Relaxed structures from a DFT study of I on As's site in GaAs (F-43m)

They can include metastable forms, forms that only their symmetry keeps from distorting, and reference structures, such as a clean host or a free molecule. Many lattices were held, and may come from another functional.

A supercell with the defect (31 As, 32 Ga and 1 I atoms, charge +2), relaxed in r2SCAN:
64
Lattice="0 11.3437 0 -11.3437 0 0 0 0 11.3437" pbc="T T T"
Ga -5.645 0.004 0.002
Ga -2.864 2.836 0.002
Ga 0.001 5.701 0.002
Ga -8.51 8.483 0.002
I -9.926 1.42 1.419
As -4.255 1.42 1.418
As -7.054 4.292 1.445
As -1.455 4.292 1.392
As -9.926 7.092 1.418
As -4.254 7.092 1.418
As -7.054 9.892 1.392
As -1.454 9.892 1.445
Ga -2.863 0.004 2.835
Ga -5.646 2.836 2.835
Ga -8.51 5.701 2.835
Ga -2.857 5.695 2.848
Ga -5.652 8.489 2.848
Ga 0.001 8.483 2.835
Ga -0.226 3.063 3.062
Ga -8.283 11.12 3.062
As -7.054 1.446 4.29
As -1.454 1.394 4.29
As -9.9 4.292 4.29
As -4.256 4.261 4.259
As -7.085 7.09 4.259
As -1.423 7.094 4.259
As -9.953 9.892 4.29
As -4.252 9.923 4.259
Ga 0.001 0.004 5.699
Ga -8.51 2.836 5.699
Ga -2.857 2.85 5.693
Ga -5.669 5.678 5.676
Ga -0.012 5.695 5.693
Ga -8.496 8.489 5.693
Ga -2.84 8.506 5.676
Ga -5.652 11.334 5.693
As -9.926 1.42 7.09
As -4.254 1.42 7.09
As -7.086 4.261 7.088
As -1.423 4.261 7.092
As -9.926 7.092 7.09
As -4.254 7.092 7.09
As -7.085 9.923 7.092
As -1.423 9.923 7.088
Ga -8.51 0.004 8.481
Ga 0.001 2.836 8.481
Ga -5.652 2.85 8.488
Ga -8.496 5.695 8.487
Ga -2.84 5.678 8.504
Ga -5.669 8.506 8.504
Ga -0.013 8.489 8.488
Ga -2.857 11.334 8.487
As -7.054 1.394 9.89
As -1.455 1.446 9.89
As -9.953 4.292 9.89
As -4.252 4.261 9.921
As -7.086 7.094 9.921
As -1.423 7.09 9.921
As -9.9 9.892 9.89
As -4.256 9.923 9.921
Ga -8.283 3.063 11.119
Ga -0.225 11.121 11.119
Ga -5.652 5.695 11.332
Ga -2.857 8.489 11.332

A supercell with the defect (107 As, 108 Ga and 1 I atoms, charge +2), relaxed in r2SCAN:
216
Lattice="0 17.0155 0 -17.0155 0 0 0 0 17.0155" pbc="T T T"
Ga -11.303 0.008 0.006
Ga -2.876 2.829 0.007
Ga -17.008 5.712 0.006
Ga -14.186 14.139 0.007
I -15.594 1.421 1.415
As -9.899 1.418 1.417
As -4.28 1.417 1.419
As -12.718 4.297 1.441
As -7.089 4.259 1.418
As -1.46 4.296 1.393
As -15.597 7.116 1.417
As -9.91 7.105 1.422
As -4.269 7.104 1.413
As -12.756 9.926 1.418
As -7.09 9.925 1.418
As -1.424 9.925 1.419
As -15.598 12.735 1.419
As -9.911 12.747 1.413
As -4.27 12.746 1.424
As -12.719 15.555 1.393
As -7.09 15.592 1.419
As -1.461 15.554 1.446
Ga -2.878 0.005 2.831
Ga -11.303 2.83 2.828
Ga -5.685 2.844 2.845
Ga -14.186 5.712 2.828
Ga -8.502 5.677 2.837
Ga -11.338 8.513 2.837
Ga -5.679 8.515 2.841
Ga -0.009 8.521 2.845
Ga -14.171 11.33 2.845
Ga -8.501 11.336 2.841
Ga -2.842 11.337 2.838
Ga -17.01 14.137 2.831
Ga -5.678 14.173 2.838
Ga -8.495 17.007 2.845
Ga -2.873 5.708 2.851
Ga -11.307 14.143 2.851
Ga -0.238 3.071 3.074
Ga -13.944 16.778 3.074
As -12.719 1.443 4.296
As -7.09 1.417 4.26
As -1.461 1.39 4.297
As -15.573 4.296 4.296
As -9.921 4.258 4.258
As -4.263 4.258 4.259
As -12.757 7.094 4.258
As -7.091 7.092 4.257
As -1.423 7.098 4.259
As -15.598 9.925 4.26
As -9.923 9.924 4.257
As -4.258 9.925 4.258
As -12.757 12.752 4.259
As -7.09 12.757 4.258
As -1.424 12.755 4.26
As -15.625 15.554 4.297
As -9.917 15.592 4.259
As -4.261 15.591 4.26
Ga -17.01 0.005 5.714
Ga -14.186 2.829 5.712
Ga -8.503 2.838 5.676
Ga -2.873 2.85 5.709
Ga -11.341 5.674 5.674
Ga -5.678 5.68 5.68
Ga -0.015 5.708 5.709
Ga -14.178 8.513 5.676
Ga -8.507 8.508 5.675
Ga -2.844 8.513 5.68
Ga -11.336 11.337 5.68
Ga -5.673 11.342 5.676
Ga -0.002 11.337 5.678
Ga -14.165 14.142 5.709
Ga -8.502 14.171 5.68
Ga -2.84 14.175 5.676
Ga -11.307 17.001 5.709
Ga -5.678 17.013 5.678
As -15.598 1.417 7.116
As -9.911 1.423 7.105
As -4.27 1.412 7.106
As -12.758 4.258 7.094
As -7.091 4.256 7.093
As -1.423 4.258 7.099
As -15.592 7.104 7.105
As -9.925 7.09 7.09
As -4.257 7.092 7.093
As -12.759 9.924 7.093
As -7.091 9.925 7.092
As -1.422 9.925 7.094
As -15.604 12.746 7.106
As -9.923 12.758 7.093
As -4.256 12.759 7.092
As -12.757 15.592 7.099
As -7.09 15.593 7.094
As -1.424 15.591 7.097
Ga -11.338 2.838 8.512
Ga -5.679 2.841 8.515
Ga -0.009 2.844 8.521
Ga -14.177 5.677 8.512
Ga -8.506 5.676 8.508
Ga -2.844 5.679 8.514
Ga -11.339 8.509 8.508
Ga -5.674 8.51 8.51
Ga -0.005 8.515 8.515
Ga -14.174 11.336 8.515
Ga -8.505 11.341 8.51
Ga -2.84 11.342 8.509
Ga -11.336 14.171 8.514
Ga -5.673 14.175 8.509
Ga -0.002 14.173 8.514
Ga -14.171 17.006 8.521
Ga -8.501 17.011 8.515
Ga -2.842 17.013 8.514
As -12.756 1.418 9.925
As -7.09 1.418 9.926
As -1.424 1.417 9.926
As -15.597 4.259 9.925
As -9.923 4.257 9.924
As -4.257 4.256 9.927
As -12.758 7.093 9.924
As -7.09 7.091 9.926
As -1.421 7.092 9.927
As -15.598 9.925 9.926
As -9.924 9.925 9.926
As -4.256 9.925 9.927
As -12.759 12.758 9.927
As -7.091 12.759 9.927
As -1.422 12.757 9.926
As -15.598 15.592 9.926
As -9.923 15.594 9.927
As -4.258 15.593 9.926
Ga -11.338 -0.001 11.338
Ga -14.17 2.845 11.33
Ga -8.499 2.842 11.335
Ga -2.84 2.838 11.339
Ga -11.334 5.681 11.336
Ga -5.672 5.676 11.342
Ga -0.001 5.677 11.338
Ga -14.173 8.516 11.335
Ga -8.504 8.511 11.34
Ga -2.839 8.508 11.343
Ga -11.339 11.343 11.342
Ga -5.674 11.341 11.341
Ga -0.005 11.336 11.337
Ga -14.178 14.175 11.338
Ga -8.507 14.176 11.343
Ga -2.844 14.171 11.338
Ga -5.679 17.011 11.337
Ga -0.009 17.007 11.331
As -15.597 1.418 12.735
As -9.91 1.414 12.746
As -4.269 1.423 12.747
As -15.602 7.105 12.746
As -15.592 12.747 12.747
As -12.755 4.26 12.751
As -7.088 4.257 12.758
As -1.422 4.258 12.757
As -9.922 7.093 12.758
As -4.254 7.09 12.761
As -12.758 9.927 12.758
As -7.09 9.925 12.76
As -1.421 9.924 12.759
As -9.925 12.761 12.761
As -4.257 12.758 12.759
As -12.757 15.594 12.757
As -7.091 15.594 12.759
As -1.423 15.592 12.753
Ga -14.186 0.008 14.139
Ga -17.008 2.83 14.139
Ga -11.305 2.852 14.141
Ga -14.163 5.71 14.141
Ga -0.015 14.143 14.143
Ga -2.873 17.001 14.143
Ga -8.502 -0.001 14.174
Ga -5.676 2.838 14.174
Ga -8.5 5.681 14.17
Ga -2.838 5.674 14.177
Ga -11.334 8.515 14.17
Ga -5.672 8.509 14.175
Ga -0.001 8.513 14.174
Ga -14.177 11.339 14.174
Ga -8.506 11.343 14.175
Ga -2.844 11.337 14.172
Ga -11.341 14.177 14.177
Ga -5.678 14.171 14.172
As -12.718 1.394 15.554
As -7.089 1.418 15.592
As -1.46 1.443 15.555
As -15.621 4.297 15.554
As -9.915 4.26 15.591
As -4.258 4.258 15.593
As -12.755 7.1 15.591
As -7.088 7.093 15.594
As -1.422 7.094 15.593
As -15.597 9.926 15.592
As -9.923 9.927 15.594
As -4.257 9.924 15.595
As -12.758 12.757 15.593
As -7.091 12.758 15.595
As -1.423 12.752 15.593
As -15.572 15.555 15.555
As -9.921 15.594 15.593
As -4.263 15.592 15.593
Ga -13.945 3.07 16.781
Ga -0.238 16.778 16.78
Ga -8.494 2.846 17.006
Ga -11.306 5.71 16.999
Ga -5.676 5.677 17.013
Ga -14.17 8.522 17.006
Ga -8.499 8.516 17.009
Ga -2.84 8.513 17.014
Ga -11.338 11.339 17.013
Ga -5.679 11.336 17.01
Ga -0.009 11.33 17.007
Ga -2.873 14.142 17.001
Ga -8.503 14.175 17.014
Ga -5.685 17.006 17.007

A supercell with the defect (31 As, 32 Ga and 1 I atoms, charge +2), relaxed in HSE06 with r2SCAN's correction to the forces for the k-mesh:
64
Lattice="0 11.3332 0 -11.3332 0 0 0 0 11.3332" pbc="T T T"
Ga -5.64 0 0.002
Ga -2.861 2.83 0.002
Ga 0.001 5.693 0.002
Ga -8.502 8.471 0.002
I -9.917 1.415 1.418
As -4.25 1.416 1.417
As -7.048 4.285 1.444
As -1.453 4.285 1.389
As -9.916 7.083 1.417
As -4.25 7.083 1.416
As -7.047 9.88 1.389
As -1.452 9.88 1.443
Ga -2.86 0 2.832
Ga -5.64 2.831 2.832
Ga -8.502 5.693 2.832
Ga -2.854 5.686 2.846
Ga -11.332 8.472 2.832
Ga -5.646 8.479 2.846
Ga -0.224 3.056 3.057
Ga -8.276 11.108 3.057
As -7.047 1.443 4.286
As -1.452 1.389 4.286
As -9.889 4.285 4.286
As -4.251 4.254 4.254
As -7.078 7.081 4.255
As -1.421 7.085 4.254
As -9.943 9.88 4.286
As -4.248 9.912 4.254
Ga -11.332 0 5.694
Ga -8.502 2.83 5.694
Ga -2.854 2.844 5.687
Ga -5.663 5.669 5.671
Ga -0.012 5.686 5.687
Ga -8.488 8.478 5.687
Ga -2.837 8.495 5.671
Ga -5.646 11.32 5.687
As -9.916 1.416 7.083
As -4.25 1.417 7.083
As -7.078 4.254 7.082
As -1.421 4.254 7.085
As -9.916 7.083 7.083
As -4.25 7.083 7.083
As -7.078 9.911 7.085
As -1.421 9.912 7.081
Ga -8.501 0 8.473
Ga -5.647 2.844 8.48
Ga 0.001 2.831 8.473
Ga -8.489 5.685 8.48
Ga -2.838 5.669 8.497
Ga -5.663 8.495 8.497
Ga -0.012 8.479 8.48
Ga -2.854 11.32 8.48
As -7.047 1.389 9.881
As -1.452 1.443 9.88
As -9.944 4.285 9.881
As -4.248 4.254 9.912
As -7.078 7.084 9.912
As -1.421 7.081 9.911
As -9.889 9.88 9.88
As -4.251 9.911 9.911
Ga -8.277 3.056 11.11
Ga -0.223 11.108 11.11
Ga -5.647 5.685 11.322
Ga -2.854 8.478 11.322

A supercell with the defect (31 As, 32 Ga and 1 I atoms, charge +2), relaxed in PBEsol with r2SCAN's correction to the forces for the k-mesh:
64
Lattice="0 11.3667 0 -11.3667 0 0 0 0 11.3667" pbc="T T T"
Ga -5.655 0.001 0.001
Ga -2.87 2.84 0.001
Ga -11.365 5.71 0.002
Ga -8.526 8.496 0.001
I -9.944 1.421 1.42
As -4.261 1.421 1.42
As -1.457 4.299 1.39
As -9.945 7.105 1.42
As -4.262 7.104 1.421
As -7.067 9.909 1.39
As -7.067 4.299 1.451
As -1.457 9.908 1.452
Ga -2.871 -0.001 2.841
Ga -5.656 2.839 2.84
Ga -8.527 5.71 2.84
Ga 0 8.495 2.842
Ga -2.861 5.7 2.854
Ga -5.665 8.505 2.854
Ga -0.221 3.06 3.063
Ga -8.306 11.144 3.063
As -1.457 1.388 4.299
As -7.067 1.451 4.298
As -9.915 4.299 4.298
As -4.263 4.267 4.267
As -7.099 7.102 4.268
As -1.426 7.104 4.268
As -9.977 9.908 4.299
As -4.262 9.939 4.268
Ga 0 -0.001 5.713
Ga -8.526 2.84 5.711
Ga -2.861 2.852 5.702
Ga -5.68 5.686 5.688
Ga -0.012 5.7 5.703
Ga -8.513 8.505 5.703
Ga -2.846 8.519 5.688
Ga -5.665 11.354 5.703
As -9.945 1.421 7.103
As -4.262 1.421 7.104
As -7.098 4.268 7.103
As -1.426 4.267 7.105
As -9.946 7.104 7.104
As -4.262 7.104 7.104
As -7.099 9.94 7.105
As -1.427 9.939 7.104
Ga -8.526 0.001 8.497
Ga -11.365 2.839 8.497
Ga -5.665 2.853 8.506
Ga -8.513 5.701 8.506
Ga -2.846 5.686 8.522
Ga -5.68 8.52 8.522
Ga -0.012 8.505 8.507
Ga -2.861 11.354 8.507
As -7.067 1.39 9.909
As -1.456 1.45 9.909
As -9.976 4.299 9.909
As -4.261 4.268 9.94
As -7.098 7.105 9.94
As -1.426 7.102 9.94
As -9.915 9.909 9.909
As -4.264 9.94 9.94
Ga -8.305 3.06 11.147
Ga -0.221 11.145 11.148
Ga -5.665 5.701 11.355
Ga -2.861 8.505 11.355
